Crystal record: Mg4Sn2SiGeN8 (P1)

Mg4Sn2SiGeN8 was modelled from Mg2SnSiN4 (Pc; itself made from MgSiN2 by substitution) by replacing 50% of the Si by Ge in an ordered pattern.

VASP relaxed the cell in PBEsol, with PBE PAW potentials (N, Mg, Si, Ge_d, Sn_d), a 520 eV cutoff, Gaussian smearing of 0.02 eV. That geometry also served for the hybrid HSEsol (VASP). A copy was also relaxed with the machine-learned potential PET-OMat-S+D3(BJ).

Computing times, on virtual CPUs of a shared server
Method | k-points | One run
PBEsol (VASP) | 5×4×5 | 2.6 min on 4 CPUs
mBJ (VASP) | 5×4×5 | 3.9 min on 6 CPUs
HSEsol (VASP) | 3×2×3 | 13 min on 8 CPUs
PET-OMat-S+D3(BJ) | n/a | under 1 s on 1 CPU
One run is the wall time to compute the 16-atom cell from scratch, at fixed geometry with those k-points, plus any analysis of its bands, orbitals and charges, which differs between methods.

Property | Method and value
Band gap (eV) | PBEsol gives 1.82, HSEsol gives 3.05
Formation energy (eV/atom) | PBEsol gives −0.689, PET-OMat-S+D3(BJ) gives −0.726
Volume per atom (Å³) | PBEsol gives 12.53, PET-OMat-S+D3(BJ) gives 12.55
Bulk modulus (GPa) | PET-OMat-S+D3(BJ) gives 140

In PBEsol the gap is direct; the valence edge is mainly N p.

At 0 K, PET-OMat-S+D3(BJ) finds no imaginary vibration at the zone centre.

The crystal is triclinic (P1). Its primitive cell in POSCAR format:
Mg4Sn2SiGeN8
1.0
5.563 -0.0007 -0.1728
-0.0009 6.7464 -0.0003
-1.3237 -0.0001 5.3851
N Mg Ge Si Sn
8 4 1 1 2
Direct
0.6185 0.3751 0.3852
0.6713 0.1229 0.888
0.1162 0.3418 0.8935
0.6167 0.6233 0.8853
0.1062 0.9092 0.8497
0.116 0.6466 0.3912
0.6507 0.8782 0.3837
0.1061 0.1029 0.3284
0.0008 0.6311 0.9968
0.9999 0.3659 0.4973
0.4976 0.1195 0.5049
0.4999 0.8836 0.0027
0.9967 0.8861 0.4915
0.9996 0.1185 0.9918
0.5031 0.362 0.0053
0.5007 0.6335 0.5047